Computed properties of Ag5CuSn2 (P21/m)

The starting structure is that of Ag3Sn (Pmmn), with 1/6 of the Ag replaced by Cu in one ordered arrangement.

How was it computed?
We optimised the atoms and lattice with plane-wave PBEsol in VASP, keeping the symmetry. For comparison we relaxed it with the machine-learned potential PET-OMat-S.

Computing times, on virtual CPUs of a shared server
Method | k-points | One run
PBEsol (VASP) | 5×7×5 | 3.5 min on 8 CPUs
r2SCAN (VASP) | 5×7×5 | 9.3 min on 16 CPUs
PET-OMat-S | n/a | under 1 s on 1 CPU
One run is the wall time to compute the 16-atom cell from scratch, at fixed geometry with those k-points, plus any analysis of its bands, orbitals and charges, which differs between methods.

The density of states is a broadened average over interpolated bands, and can be 20% or more from the value at the Fermi level itself. The k-mesh alone can make changes of about 3% in the density of states, so its trend here is hardly resolved.

Where are the atoms?
The crystal is monoclinic (P21/m). Its primitive cell in fractional coordinates:
a, b, c = 7.751, 4.682, 7.793 Å; α, β, γ = 90°, 98.55°, 90°
Cu 0.6705 0.75 0.6682
Cu 0.3295 0.25 0.3318
Ag 0.9642 0.25 0.2151
Ag 0.0358 0.75 0.7849
Ag 0.1714 0.75 0.1737
Ag 0.8286 0.25 0.8263
Ag 0.4191 0.75 0.9128
Ag 0.0896 0.25 0.5787
Ag 0.4649 0.25 0.7105
Ag 0.5351 0.75 0.2895
Ag 0.9104 0.75 0.4213
Ag 0.5809 0.25 0.0872
Sn 0.7896 0.75 0.0335
Sn 0.2104 0.25 0.9665
Sn 0.2992 0.75 0.5364
Sn 0.7008 0.25 0.4636

What is known of its stability?
At 0 K, PET-OMat-S finds it unstable against strain.

What does the calculation predict?
Formation energy (eV/atom): PBEsol gives −0.021, PET-OMat-S gives 0.009
Volume per atom (Å³): PBEsol gives 17.48, PET-OMat-S gives 18.68
Density of states within 0.4 eV of E_F (states/eV per atom): PBEsol gives 0.25

It has no band gap in PBEsol.